Tetragonal Fe4BiP from first principles

This crystal was modelled from Fe4AsP (P4mm; itself made from Fe2As by substitution) by replacing As by Bi.

VASP relaxed the cell in PBE, with PBE PAW potentials (P, Fe, Bi_d), a 450 eV cutoff, Gaussian smearing of 0.1 eV. That geometry also served for SCAN (GPAW). A copy was also relaxed with the machine-learned potential SevenNet-0.

Computing times, on virtual CPUs of a shared server
Method | k-points | One run
PBE (VASP) | 9×9×3 | not given
SCAN (GPAW) | 9×9×3 | 17 min on 8 CPUs
SevenNet-0 | n/a | under 1 s on 1 CPU
One run is the wall time to compute the 12-atom cell from scratch, at fixed geometry with those k-points, plus any analysis of its bands, orbitals and charges, which differs between methods.

A machine-learned potential finds that this structure, once disturbed, distorts and gains at least 15 meV per atom. The density of states is a broadened average over interpolated bands, and can be 20% or more from the value at the Fermi level itself. The formation energy's elemental references include orthorhombic P. Bulk Fe4BiP was computed with one antiparallel order, which can lower its symmetry. At its relaxed geometry under PBE, the parallel order ends about 30 meV per magnetic atom higher, and no other order was tried. The k-mesh alone can make changes of about 3% in the density of states, so its trend here is hardly resolved.

Tetragonal, P4mm (No. 99), with a = 3.704 Å, c = 6.300 Å
P 1b (1/2, 1/2, 0.741)
Fe 1a (0, 0, 0.691), 1b (1/2, 1/2, 0.395), 2c (0, 1/2, 0.954)
Bi 1a (0, 0, 0.265)

Method | Formation energy (eV/atom) | Volume per atom (Å³) | Density of states within 0.4 eV of E_F (states/eV per atom)
PBE | 0.142 | 14.41 | 0.98
SevenNet-0 | 0.015 | 13.86 | n/a
SCAN | n/a | n/a | 0.66

It has no band gap in PBE, and the states at the Fermi level are mainly Fe d.

At 0 K, SevenNet-0 finds it unstable, with imaginary vibration at the zone centre (down to 35i cm⁻¹). In PBE it is unstable against its elements.